Relaxed structures: Hg2Zn3S3Se2

In Hg2Zn3S3Se2, a fraction x of the S atoms was replaced by Te. Every composition used one cell of 20 atoms with 6 of these sites, and the atoms and the lattice relaxed.

Hg2Zn3S3Se2 (Cm), relaxed in PBE (VASP):
{"group": "Cm", "cell": {"a": 7.03, "b": 4.067, "c": 17.058, "beta": 97.93}, "sites": [["Hg", "2a", 0.0059, 0, 0.0184], ["Hg", "2a", 0.3625, 0.5, 0.591], ["S", "2a", 0.0087, 0.5, 0.5297], ["S", "2a", 0.0569, 0, 0.1689], ["S", "2a", 0.2832, 0.5, 0.3493], ["Se", "2a", 0.3148, 0, 0.9446], ["Se", "2a", 0.4168, 0.5, 0.7492], ["Zn", "2a", 0.2371, 0.5, 0.2102], ["Zn", "2a", 0.2669, 0, 0.7979], ["Zn", "2a", 0.4639, 0, 0.3908]]}

Hg2Zn3Te2SSe2 (Cm), relaxed in PBE (VASP):
{"group": "Cm", "cell": {"a": 7.381, "b": 4.28, "c": 17.872, "beta": 97.93}, "sites": [["Hg", "2a", 0.0014, 0, 0.0011], ["Hg", "2a", 0.3693, 0.5, 0.6094], ["S", "2a", 0.2826, 0.5, 0.3479], ["Se", "2a", 0.3148, 0, 0.9404], ["Se", "2a", 0.4182, 0.5, 0.7591], ["Te", "2a", 0.01, 0.5, 0.5338], ["Te", "2a", 0.0546, 0, 0.1605], ["Zn", "2a", 0.2389, 0.5, 0.2149], ["Zn", "2a", 0.2655, 0, 0.8005], ["Zn", "2a", 0.4613, 0, 0.3825]]}

Hg2Zn3Te3Se2 (Cm), relaxed in PBE (VASP):
{"group": "Cm", "cell": {"a": 7.574, "b": 4.389, "c": 18.215, "beta": 97.99}, "sites": [["Hg", "2a", 0.3717, 0.5, 0.6149], ["Hg", "2a", 0.4981, 0.5, 0.9923], ["Se", "2a", 0.3138, 0, 0.9382], ["Se", "2a", 0.4202, 0.5, 0.7628], ["Te", "2a", 0.0146, 0.5, 0.5459], ["Te", "2a", 0.0519, 0, 0.1505], ["Te", "2a", 0.2816, 0.5, 0.3481], ["Zn", "2a", 0.2345, 0.5, 0.1995], ["Zn", "2a", 0.2661, 0, 0.8005], ["Zn", "2a", 0.4643, 0, 0.3974]]}
